Relaxed structures: HgZn3S3Te

In HgZn3S3Te, every Zn atom was replaced by Mg or Cd. Each began in the structure of HgZn3S3Te, and the atoms and the lattice relaxed within its symmetry.

HgCd3S3Te (Cm), held on the lattice of HgZn3S3Te, relaxed in PBEsol (GPAW) (doubtful: a control may not isolate what it is meant to, or may not be quite as described):
{"group": "Cm", "cell": {"a": 14.928, "b": 3.958, "c": 6.894, "beta": 117.21}, "sites": [["Cd", "2a", 0.0613, 0, 0.7229], ["Cd", "2a", 0.2769, 0.5, 0.1508], ["Cd", "2a", 0.4619, 0, 0.0902], ["Hg", "2a", 0.209, 0, 0.4702], ["S", "2a", 0.0298, 0, 0.3419], ["S", "2a", 0.084, 0.5, 0.9479], ["S", "2a", 0.2798, 0, 0.9402], ["Te", "2a", 0.3474, 0.5, 0.586]]}
